Relaxed structures: Ca2SbVO6

In Ca2SbVO6, every Sb atom was replaced by As or Bi. Each began in the structure of Ca2SbVO6, and the atoms and the lattice relaxed within its symmetry.

Ca2AsVO6 (I4/m), held on the lattice of Ca2SbVO6, spin-polarized, relaxed in PBE (VASP):
{"group": "I4/m", "cell": {"a": 5.511, "c": 7.951}, "sites": [["As", "2a", 0, 0, 0], ["Ca", "4d", 0, 0.5, 0.25], ["O", "4e", 0, 0, 0.2464], ["O", "8h", 0.184, 0.2974, 0], ["V", "2b", 0, 0, 0.5]]}
